Relaxed structures: Mo3Ge

In Mo3Ge, one Ge atom in 8 was replaced by Nb, Ta or Re. All runs used one cell of 32 atoms, in which the atoms and the lattice relaxed.

Mo3Ge (Pm-3n), relaxed in HSEsol:
{"group": "Pm-3n", "cell": {"a": 4.88}, "sites": [["Ge", "2a", 0, 0, 0], ["Mo", "6c", 0, 0.5, 0.25]]}

Nb substituting for Ge in Mo3Ge (Pm-3n), 1 in 8, relaxed in r2SCAN:
{"group": "Im-3", "cell": {"a": 9.913}, "sites": [["Ge", "6b", 0, 0, 0.5], ["Ge", "8c", 0.25, 0.25, 0.25], ["Mo", "24g", 0, 0.2471, 0.3745], ["Mo", "24g", 0, 0.254, 0.1256], ["Nb", "2a", 0, 0, 0]]}

Nb substituting for Ge in Mo3Ge (Pm-3n), 1 in 8, relaxed in PBEsol:
{"group": "Im-3", "cell": {"a": 9.857}, "sites": [["Ge", "6b", 0, 0, 0.5], ["Ge", "8c", 0.25, 0.25, 0.25], ["Mo", "24g", 0, 0.2472, 0.3746], ["Mo", "24g", 0, 0.2537, 0.1256], ["Nb", "2a", 0, 0, 0]]}

Nb substituting for Ge in Mo3Ge (Pm-3n), 1 in 8, relaxed in HSE06:
{"group": "Im-3", "cell": {"a": 9.865}, "sites": [["Ge", "6b", 0, 0, 0.5], ["Ge", "8c", 0.25, 0.25, 0.25], ["Mo", "24g", 0, 0.247, 0.3745], ["Mo", "24g", 0, 0.2541, 0.1254], ["Nb", "2a", 0, 0, 0]]}

Ta substituting for Ge in Mo3Ge (Pm-3n), 1 in 8, relaxed in r2SCAN:
{"group": "Im-3", "cell": {"a": 9.913}, "sites": [["Ge", "6b", 0, 0, 0.5], ["Ge", "8c", 0.25, 0.25, 0.25], ["Mo", "24g", 0, 0.2471, 0.3746], ["Mo", "24g", 0, 0.2538, 0.1255], ["Ta", "2a", 0, 0, 0]]}

Ta substituting for Ge in Mo3Ge (Pm-3n), 1 in 8, relaxed in PBEsol:
{"group": "Im-3", "cell": {"a": 9.857}, "sites": [["Ge", "6b", 0, 0, 0.5], ["Ge", "8c", 0.25, 0.25, 0.25], ["Mo", "24g", 0, 0.2472, 0.3747], ["Mo", "24g", 0, 0.2536, 0.1256], ["Ta", "2a", 0, 0, 0]]}

Ta substituting for Ge in Mo3Ge (Pm-3n), 1 in 8, relaxed in HSE06:
{"group": "Im-3", "cell": {"a": 9.866}, "sites": [["Ge", "6b", 0, 0, 0.5], ["Ge", "8c", 0.25, 0.25, 0.25], ["Mo", "24g", 0, 0.2471, 0.3746], ["Mo", "24g", 0, 0.2541, 0.1255], ["Ta", "2a", 0, 0, 0]]}

Re substituting for Ge in Mo3Ge (Pm-3n), 1 in 8, relaxed in r2SCAN:
{"group": "Im-3", "cell": {"a": 9.89}, "sites": [["Ge", "6b", 0, 0, 0.5], ["Ge", "8c", 0.25, 0.25, 0.25], ["Mo", "24g", 0, 0.2477, 0.3744], ["Mo", "24g", 0, 0.2507, 0.1255], ["Re", "2a", 0, 0, 0]]}

Re substituting for Ge in Mo3Ge (Pm-3n), 1 in 8, relaxed in PBEsol:
{"group": "Im-3", "cell": {"a": 9.836}, "sites": [["Ge", "6b", 0, 0, 0.5], ["Ge", "8c", 0.25, 0.25, 0.25], ["Mo", "24g", 0, 0.2479, 0.3745], ["Mo", "24g", 0, 0.2505, 0.1257], ["Re", "2a", 0, 0, 0]]}

Re substituting for Ge in Mo3Ge (Pm-3n), 1 in 8, relaxed in HSE06:
{"group": "Im-3", "cell": {"a": 9.841}, "sites": [["Ge", "6b", 0, 0, 0.5], ["Ge", "8c", 0.25, 0.25, 0.25], ["Mo", "24g", 0, 0.2475, 0.3744], ["Mo", "24g", 0, 0.2509, 0.1252], ["Re", "2a", 0, 0, 0]]}

Re substituting for Ge in Mo3Ge (Pm-3n), 1 in 8, relaxed in HSEsol:
{"group": "Im-3", "cell": {"a": 9.782}, "sites": [["Ge", "6b", 0, 0, 0.5], ["Ge", "8c", 0.25, 0.25, 0.25], ["Mo", "24g", 0, 0.2477, 0.3744], ["Mo", "24g", 0, 0.251, 0.1253], ["Re", "2a", 0, 0, 0]]}
